Relaxed structures: ZrAg2In

Films of ZrAg2In with (110) faces were cut to different thicknesses. Each has the bulk's composition, and bare surfaces. The in-plane lattice was held at the bulk's, and all atoms relaxed.

ZrAg2In (P4mm), relaxed in r2SCAN:
{"group": "P4mm", "cell": {"a": 3.208, "c": 7.638}, "sites": [["Ag", "1a", 0, 0, 0.0014], ["Ag", "1b", 0.5, 0.5, 0.2281], ["In", "1b", 0.5, 0.5, 0.7572], ["Zr", "1a", 0, 0, 0.4832]]}

ZrAg2In (P4mm), relaxed in PBEsol:
{"group": "P4mm", "cell": {"a": 3.19, "c": 7.484}, "sites": [["Ag", "1a", 0, 0, 0.0013], ["Ag", "1b", 0.5, 0.5, 0.2285], ["In", "1b", 0.5, 0.5, 0.7582], ["Zr", "1a", 0, 0, 0.4819]]}

ZrAg2In (P4mm), relaxed in r2SCAN+D3(BJ)-ATM:
{"group": "P4mm", "cell": {"a": 3.197, "c": 7.601}, "sites": [["Ag", "1a", 0, 0, 0.0012], ["Ag", "1b", 0.5, 0.5, 0.2279], ["In", "1b", 0.5, 0.5, 0.7577], ["Zr", "1a", 0, 0, 0.4831]]}

The (110) surface of ZrAg2In (P4mm), 4.5 Å film, relaxed in r2SCAN:
8
Lattice="7.6367 0 0 0 4.5378 0 0 0 15.2553" pbc="T T F"
Ag 0.09 2.269 6.246
In 1.739 0 6.408
Zr 3.862 2.269 6.631
Ag 5.994 0 6.692
Zr 3.862 0 8.624
Ag 5.994 2.269 8.563
In 1.739 2.269 8.847
Ag 0.09 0 9.009

The (110) surface of ZrAg2In (P4mm), 4.5 Å film, relaxed in PBEsol:
8
Lattice="7.4837 0 0 0 4.5107 0 0 0 15.2553" pbc="T T F"
Ag 0.066 2.255 6.235
In 1.683 0 6.434
Zr 3.816 2.255 6.647
Ag 5.886 0 6.693
Zr 3.816 0 8.608
Ag 5.886 2.255 8.563
In 1.683 2.255 8.822
Ag 0.066 0 9.021

The (110) surface of ZrAg2In (P4mm), 4.5 Å film, relaxed in r2SCAN+D3(BJ)-ATM:
8
Lattice="7.6005 0 0 0 4.5214 0 0 0 15.2553" pbc="T T F"
Ag 0.086 2.261 6.241
In 1.729 0 6.408
Zr 3.847 2.261 6.628
Ag 5.968 0 6.689
Zr 3.847 0 8.627
Ag 5.968 2.261 8.566
In 1.729 2.261 8.847
Ag 0.086 0 9.014

The (110) surface of ZrAg2In (P4mm), 6.8 Å film, relaxed in r2SCAN:
12
Lattice="7.6367 0 0 0 4.5378 0 0 0 17.5107" pbc="T T F"
In 1.779 0 6.208
Ag 0.027 2.269 6.382
Ag 5.925 0 6.684
Zr 3.998 2.269 6.77
Ag 0.145 0 8.755
Zr 3.725 0 8.755
In 1.718 2.269 8.755
Ag 6.01 2.269 8.755
Zr 3.998 2.269 10.741
Ag 5.925 0 10.827
Ag 0.027 2.269 11.129
In 1.779 0 11.302

The (110) surface of ZrAg2In (P4mm), 6.8 Å film, relaxed in PBEsol:
12
Lattice="7.4837 0 0 0 4.5107 0 0 0 17.5107" pbc="T T F"
In 1.737 0 6.221
Ag 0.02 2.255 6.391
Ag 5.8 0 6.694
Zr 3.934 2.255 6.781
Ag 0.142 0 8.755
Zr 3.656 0 8.755
In 1.674 2.255 8.755
Ag 5.898 2.255 8.755
Zr 3.934 2.255 10.729
Ag 5.8 0 10.816
Ag 0.02 2.255 11.12
In 1.737 0 11.289

The (110) surface of ZrAg2In (P4mm), 6.8 Å film, relaxed in r2SCAN+D3(BJ)-ATM:
12
Lattice="7.6005 0 0 0 4.5214 0 0 0 17.5107" pbc="T T F"
In 1.773 0 6.211
Ag 0.027 2.261 6.393
Ag 5.895 0 6.686
Zr 3.977 2.261 6.75
Ag 0.145 0 8.755
Zr 3.71 0 8.755
In 1.717 2.261 8.755
Ag 5.972 2.261 8.755
Ag 5.895 0 10.824
Zr 3.977 2.261 10.761
Ag 0.027 2.261 11.118
In 1.773 0 11.3

The (110) surface of ZrAg2In (P4mm), 9.0 Å film, relaxed in r2SCAN:
16
Lattice="7.6367 0 0 0 4.5378 0 0 0 19.766" pbc="T T F"
In 1.806 0 6.284
Ag 0.041 2.269 6.451
Ag 5.925 0 6.642
Zr 3.925 2.269 6.562
Zr 3.901 0 8.725
In 1.842 2.269 8.684
Ag 5.891 2.269 8.707
Ag 0.038 0 8.846
Ag 0.038 2.269 10.92
Zr 3.901 2.269 11.041
In 1.842 0 11.082
Ag 5.891 0 11.059
Ag 5.925 2.269 13.124
Zr 3.925 0 13.204
Ag 0.041 0 13.315
In 1.806 2.269 13.482

The (110) surface of ZrAg2In (P4mm), 9.0 Å film, relaxed in PBEsol:
16
Lattice="7.4837 0 0 0 4.5107 0 0 0 19.766" pbc="T T F"
In 1.764 0 6.31
Ag 0.003 2.255 6.447
Zr 3.908 2.255 6.607
Ag 5.796 0 6.66
In 1.784 2.255 8.673
Ag 5.78 2.255 8.745
Ag 0.049 0 8.835
Zr 3.817 0 8.751
Ag 0.049 2.255 10.931
Ag 5.78 0 11.021
Zr 3.817 2.255 11.015
In 1.784 0 11.093
Ag 5.796 2.255 13.106
Zr 3.908 0 13.159
Ag 0.003 0 13.319
In 1.764 2.255 13.456

The (110) surface of ZrAg2In (P4mm), 9.0 Å film, relaxed in r2SCAN+D3(BJ)-ATM:
16
Lattice="7.6005 0 0 0 4.5214 0 0 0 19.766" pbc="T T F"
In 1.795 0 6.292
Ag 0.034 2.261 6.456
Ag 5.897 0 6.647
Zr 3.915 2.261 6.565
Zr 3.881 0 8.73
In 1.831 2.261 8.685
Ag 5.865 2.261 8.719
Ag 0.042 0 8.846
Ag 0.042 2.261 10.92
Ag 5.865 0 11.047
Zr 3.881 2.261 11.036
In 1.831 0 11.081
Ag 5.897 2.261 13.119
Zr 3.915 0 13.201
Ag 0.034 0 13.31
In 1.795 2.261 13.474
